Relaxed structures: PtNiGe2

A uniaxial stress strained PtNiGe2 along [001]. Positive strain is tensile. Indices refer to the conventional cell of the ordered crystal (Pmc21). The atoms and the rest of the lattice relaxed, so that the only stress is the imposed one.

PtNiGe2 (Pmc21), relaxed in PBEsol (VASP):
{"group": "Pmc2_1", "cell": {"a": 3.561, "b": 5.972, "c": 5.508}, "sites": [["Ge", "2a", 0, 0.3168, 0.1824], ["Ge", "2b", 0.5, 0.1405, 0.8112], ["Ni", "2a", 0, 0.0538, 0.5064], ["Pt", "2b", 0.5, 0.4322, 0.5]]}

PtNiGe2 (Pmc21), relaxed in PBE (CP2K):
{"group": "Pmc2_1", "cell": {"a": 3.631, "b": 6.095, "c": 5.603}, "sites": [["Ge", "2a", 0, 0.3197, 0.1864], ["Ge", "2b", 0.5, 0.1417, 0.8078], ["Ni", "2a", 0, 0.0509, 0.5039], ["Pt", "2b", 0.5, 0.4338, 0.5019]]}

PtNiGe2 (Pmc21), -1% uniaxial strain along [001], relaxed in PBEsol (VASP):
{"group": "Pmc2_1", "cell": {"a": 3.578, "b": 5.99, "c": 5.453}, "sites": [["Ge", "2a", 0, 0.3171, 0.182], ["Ge", "2b", 0.5, 0.1392, 0.8109], ["Ni", "2a", 0, 0.0534, 0.5068], ["Pt", "2b", 0.5, 0.4327, 0.5002]]}

PtNiGe2 (Pmc21), -2% uniaxial strain along [001], relaxed in PBEsol (VASP):
{"group": "Pmc2_1", "cell": {"a": 3.596, "b": 6.009, "c": 5.398}, "sites": [["Ge", "2a", 0, 0.3176, 0.1818], ["Ge", "2b", 0.5, 0.138, 0.8106], ["Ni", "2a", 0, 0.0529, 0.5072], ["Pt", "2b", 0.5, 0.4332, 0.5004]]}

PtNiGe2 (Pmc21), -3% uniaxial strain along [001], relaxed in PBEsol (VASP):
{"group": "Pmc2_1", "cell": {"a": 3.612, "b": 6.03, "c": 5.343}, "sites": [["Ge", "2a", 0, 0.3179, 0.1816], ["Ge", "2b", 0.5, 0.1367, 0.8102], ["Ni", "2a", 0, 0.0522, 0.5075], ["Pt", "2b", 0.5, 0.4337, 0.5007]]}

PtNiGe2 (Pmc21), -3% uniaxial strain along [001], relaxed in r2SCAN (GPAW):
{"group": "Pmc2_1", "cell": {"a": 3.611, "b": 6.095, "c": 5.361}, "sites": [["Ge", "2a", 0, 0.3163, 0.1846], ["Ge", "2b", 0.5, 0.14, 0.8076], ["Ni", "2a", 0, 0.0473, 0.505], ["Pt", "2b", 0.5, 0.4359, 0.5029]]}

PtNiGe2 (Pmc21), -3% uniaxial strain along [001], relaxed in PBE (CP2K):
{"group": "Pmc2_1", "cell": {"a": 3.68, "b": 6.159, "c": 5.435}, "sites": [["Ge", "2a", 0, 0.3202, 0.186], ["Ge", "2b", 0.5, 0.1386, 0.8063], ["Ni", "2a", 0, 0.0495, 0.5052], ["Pt", "2b", 0.5, 0.4359, 0.5025]]}

PtNiGe2 (Pmc21), -3% uniaxial strain along [001], other dimensions held, relaxed in PBEsol (VASP):
{"group": "Pmc2_1", "cell": {"a": 3.561, "b": 5.972, "c": 5.343}, "sites": [["Ge", "2a", 0, 0.3164, 0.1795], ["Ge", "2b", 0.5, 0.1375, 0.8124], ["Ni", "2a", 0, 0.0546, 0.5087], ["Pt", "2b", 0.5, 0.4323, 0.4994]]}
